CdY4Se7 (Cm)

This crystal was modelled from MgY4Se7 (Cm) by replacing Mg by Cd.

Method
PBEsol: plane-wave DFT (our DFT code), gave the structure
G0W0@PBEsol: many-body GW (VASP), at the PBEsol geometry
PET-OMat-S: machine-learned potential, relaxed for itself

Computing times, on virtual CPUs of a shared AMD EPYC server
Method | k-points | One run
PBEsol (our DFT code) | 6×6×2 | 71 s on 1 CPU
mBEEF (VASP) | 6×6×2 | not given
r2SCAN (our DFT code) | 6×6×2 | 66 s on 1 CPU
revPBE0 (our DFT code) | 4×4×1 | 58 s on 2 CPUs
HSE06 (VASP) | 4×4×1 | not given
G0W0@PBEsol (VASP) | 4×4×1 | not given
evGW0@PBEsol (VASP) | 4×4×1 | not given
PET-OMat-S | n/a | under 1 s on 1 CPU
One run is the wall time to compute the 12-atom cell from scratch, at fixed geometry with those k-points, plus any analysis of its bands, orbitals and charges, which differs between methods.

The G0W0@PBEsol gap is rough, as its basis and k-mesh aren't fully converged.

Structure
The crystal is monoclinic (Cm). Its primitive cell in POSCAR format:
CdY4Se7
1.0
-1.9702 -6.5289 -0.013
1.9702 -6.5289 -0.013
0 3.1809 11.5462
Cd Se Y
1 7 4
Direct
0.1192 0.1192 0.4158
0.9606 0.9606 0.2173
0.743 0.743 0.342
0.6552 0.6552 0.0382
0.5274 0.5274 0.527
0.3322 0.3322 0.9392
0.2642 0.2642 0.6392
0.0323 0.0323 0.7828
0.9926 0.9926 0.9984
0.8893 0.8893 0.5645
0.6842 0.6842 0.7838
0.2982 0.2982 0.184

Properties
Property | PBEsol | G0W0@PBEsol | PET-OMat-S
Band gap (eV) | 0.72 | 1.52 | n/a
Formation energy (eV/atom) | −1.650 | n/a | −1.633
Volume per atom (Å³) | 24.74 | n/a | 25.95
Bulk modulus (GPa) | 68 | n/a | 60
Harmonic-mean electron mass (m_e) | 0.626 | n/a | n/a

In PBEsol the gap is indirect; the valence edge is mainly Se p; the conduction edge is mainly Y d. The self-consistent evGW0@PBEsol in the program VASP gives a band gap of 1.66 eV. revPBE0 typically makes a semiconductor's gap 0.6 eV too wide. The hybrid revPBE0 in our DFT code disagrees on the band gap, giving 2.21 eV.

Stability
At 0 K, PBEsol finds no imaginary vibration at the zone centre.